Relaxed structures: AgBr

In AgBr, one Ag atom in 16 was replaced by Mg, Zn or Hg. All runs used one cell of 32 atoms, in which the atoms and the lattice relaxed.

Mg substituting for Ag in AgBr (Fm-3m), 1 in 16, relaxed in PBEsol (VASP):
{"group": "Im-3", "cell": {"a": 11.377}, "sites": [["Ag", "6b", 0, 0, 0.5], ["Ag", "24g", 0, 0.2507, 0.2519], ["Br", "8c", 0.25, 0.25, 0.25], ["Br", "12d", 0, 0, 0.2381], ["Br", "12e", 0, 0.2582, 0.5], ["Mg", "2a", 0, 0, 0]]}

Zn substituting for Ag in AgBr (Fm-3m), 1 in 16, relaxed in PBEsol (VASP):
{"group": "Im-3", "cell": {"a": 11.341}, "sites": [["Ag", "6b", 0, 0, 0.5], ["Ag", "24g", 0, 0.2507, 0.2507], ["Br", "8c", 0.25, 0.25, 0.25], ["Br", "12d", 0, 0, 0.2415], ["Br", "12e", 0, 0.2501, 0.5], ["Zn", "2a", 0, 0, 0]]}

Hg substituting for Ag in AgBr (Fm-3m), 1 in 16, relaxed in PBEsol (VASP):
{"group": "Im-3m", "cell": {"a": 11.397}, "sites": [["Ag", "6b", 0, 0, 0.5], ["Ag", "24h", 0, 0.2508, 0.2508], ["Br", "8c", 0.25, 0.25, 0.25], ["Br", "12d", 0, 0.25, 0.5], ["Br", "12e", 0, 0, 0.2622], ["Hg", "2a", 0, 0, 0]]}
